Crystal record: LiBiO2 (P63/mmc)

LiBiO2 was built from AgBiO2 (P63/mmc) by replacing Ag by In, then replacing In by Li.

VASP relaxed the cell in PBE, with PBE PAW potentials (Li_sv, O, Bi_d), a 520 eV cutoff, Gaussian smearing of 0.1 eV. That geometry also served for r2SCAN (VASP). A copy was also relaxed with the machine-learned potential SevenNet-l3i5.

Computing times, on virtual CPUs of a shared server
Method | k-points | One run
PBE (VASP) | 12×12×3 | 3.1 min on 1 CPU
r2SCAN (VASP) | 12×12×3 | 8.6 min on 1 CPU
SevenNet-l3i5 | n/a | under 1 s on 1 CPU
One run is the wall time to compute the 8-atom cell from scratch, at fixed geometry with those k-points, plus any analysis of its bands, orbitals and charges, which differs between methods.

A machine-learned potential finds that this structure, once disturbed, distorts and gains at least 99 meV per atom. Spin-orbit coupling is left out of the properties listed below, though the crystal holds Bi.

data_LiBiO2
_symmetry_space_group_name_H-M 'P63/mmc'
_symmetry_Int_Tables_number 194
_cell_length_a 3.651
_cell_length_b 3.651
_cell_length_c 11.992
_cell_angle_alpha 90
_cell_angle_beta 90
_cell_angle_gamma 120
loop_
_atom_site_label
_atom_site_fract_x
_atom_site_fract_y
_atom_site_fract_z
O1 0.3333 0.6667 0.1008
Li1 0.3333 0.6667 0.25
Bi1 0 0 0

Bi has 6 O at 2.43 Å.

Property | PBE | SevenNet-l3i5 | r2SCAN
Band gap (eV) | 0.66 | n/a | 0.88
Formation energy (eV/atom) | −1.346 | −1.336 | n/a
Volume per atom (Å³) | 17.30 | 17.51 | n/a
Bulk modulus (GPa) | n/a | 83 | n/a
Harmonic-mean electron mass (m_e) | 0.413 | n/a | 0.416
Harmonic-mean hole mass (m_e) | 1.64 | n/a | 1.61

In PBE the gap is indirect; the valence edge is mainly O p and Bi s; the conduction edge is mainly Bi p.

At 0 K, SevenNet-l3i5 finds it unstable, with imaginary vibration in a supercell of 32 atoms (down to 122i cm⁻¹).